Computed properties of Pb3Zn5S8 (P3m1)

This crystal was modelled from Pb3Cd5S8 (P3m1; itself made from CdS by substitution) by replacing Cd by Zn.

We optimised the atoms and lattice with plane-wave r2SCAN in VASP, keeping the symmetry. We then ran the hybrid HSE06 (VASP) on the result. For comparison we relaxed it with PBEsol (VASP) and the machine-learned potential PET-OMat-S.

Computing times, on virtual CPUs of a shared Intel Xeon server
Method | k-points | One run
r2SCAN (VASP) | 10×10×1 | not given
r2SCAN (GPAW) | 10×10×1 | 23 min on 8 CPUs
PBEsol (VASP) | 10×10×1 | not given
HSE06 (VASP) | 5×5×1 | not given
PET-OMat-S | n/a | under 1 s on 1 CPU
One run is the wall time to compute the 16-atom cell from scratch, at fixed geometry with those k-points, plus any analysis of its bands, orbitals and charges, which differs between methods.

A machine-learned potential finds that this structure, once disturbed, distorts and gains at least 48 meV per atom. Spin-orbit coupling is left out of the properties listed below, though the crystal holds Pb. The formation energy's elemental references include the S8 molecule.

Trigonal, P3m1 (No. 156), with a = 3.892 Å, c = 29.549 Å
S 1b (1/3, 2/3, 0.2154), 1a (0, 0, 0.1115), 1b (1/3, 2/3, 0.4229), 1a (0, 0, 0.3196), 1b (1/3, 2/3, 0.7420), 1a (0, 0, 0.5812), 1b (1/3, 2/3, 0.0066), 1a (0, 0, 0.8459)
Zn 1b (1/3, 2/3, 0.1327), 1a (0, 0, 0.0292), 1b (1/3, 2/3, 0.3407), 1a (0, 0, 0.2369), 1a (0, 0, 0.7641)
Pb 1b (1/3, 2/3, 0.6332), 1a (0, 0, 0.4746), 1b (1/3, 2/3, 0.8976)

Zn has 4 S at 2.33 to 2.44 Å; Pb has 4 S at 2.72 to 3.22 Å.

Band gap (eV): r2SCAN gives 0.21, HSE06 gives 0.74, PBEsol gives 0.18
Formation energy (eV/atom): r2SCAN gives −0.733, PBEsol gives −0.578, PET-OMat-S gives −0.605
Volume per atom (Å³): r2SCAN gives 24.23, PBEsol gives 23.62, PET-OMat-S gives 25.01

At 0 K, PET-OMat-S finds a vibration that is very soft or unstable.